Relaxed structures: In2Te3

Sheets with different numbers of (0001) layers were taken from layered In2Te3, stacked as in the bulk. Each sheet stands free in vacuum, and its atoms and in-plane lattice relaxed.

In2Te3 (R-3m), relaxed in PBE+D3(BJ) (VASP):
{"group": "R-3m", "cell": {"a": 4.287, "c": 28.238}, "sites": [["In", "6c", 0, 0, 0.4011], ["Te", "3a", 0, 0, 0], ["Te", "6c", 0, 0, 0.2115]]}

In2Te3 (R-3m), relaxed in r2SCAN+D4 (VASP):
{"group": "R-3m", "cell": {"a": 4.277, "c": 29.466}, "sites": [["In", "6c", 0, 0, 0.3998], ["Te", "3a", 0, 0, 0], ["Te", "6c", 0, 0, 0.2164]]}

In2Te3 (R-3m), relaxed in PBE+D4 (CP2K):
{"group": "R-3m", "cell": {"a": 4.298, "c": 28.47}, "sites": [["In", "6c", 0, 0, 0.4008], ["Te", "3a", 0, 0, 0], ["Te", "6c", 0, 0, 0.2122]]}

A sheet of In2Te3 (R-3m), 2 layers, relaxed in PBE+D3(BJ) (VASP):
10
Lattice="4.2665 0 0 -2.1332 3.6949 0 0 0 29.292" pbc="T T F"
Te 0 2.463 6.491
In 2.133 1.232 7.981
Te 0 0 9.991
In 0 2.463 11.861
Te 2.133 1.232 13.419
Te 0 0 15.873
In 0 2.463 17.431
Te 2.133 1.232 19.301
In 0 0 21.311
Te 0 2.463 22.801

A sheet of In2Te3 (R-3m), 2 layers, relaxed in PBE+D4 (CP2K):
10
Lattice="4.2676 0 0 -2.1338 3.6959 0 0 0 29.292" pbc="T T F"
Te 0 2.464 6.4
In 2.134 1.232 7.904
Te 0 0 9.916
In 0 2.464 11.806
Te 2.134 1.232 13.373
Te 0 0 15.919
In 0 2.464 17.486
Te 2.134 1.232 19.376
In 0 0 21.388
Te 0 2.464 22.892

A sheet of In2Te3 (R-3m), 3 layers, relaxed in r2SCAN+D4 (VASP):
15
Lattice="4.2672 0 0 -2.1336 3.6955 0 0 0 38.7042" pbc="T T F"
Te 0 2.464 6.057
In 2.134 1.232 7.525
Te 0 0 9.531
In 0 2.464 11.474
Te 2.134 1.232 12.973
Te 0 0 15.901
In 0 2.464 17.385
Te 2.134 1.232 19.352
In 0 0 21.319
Te 0 2.464 22.803
Te 2.134 1.232 25.731
In 0 0 27.23
Te 0 2.464 29.173
In 2.134 1.232 31.179
Te 0 0 32.647

A sheet of In2Te3 (R-3m), 3 layers, relaxed in PBE+D4 (CP2K):
15
Lattice="4.2758 0 0 -2.1379 3.703 0 0 0 38.7042" pbc="T T F"
Te 0 2.469 6.333
In 2.138 1.234 7.833
Te 0 0 9.842
In 0 2.469 11.733
Te 2.138 1.234 13.295
Te 0 0 15.88
In 0 2.469 17.419
Te 2.138 1.234 19.352
In 0 0 21.285
Te 0 2.469 22.824
Te 2.138 1.234 25.409
In 0 0 26.972
Te 0 2.469 28.863
In 2.138 1.234 30.871
Te 0 0 32.371
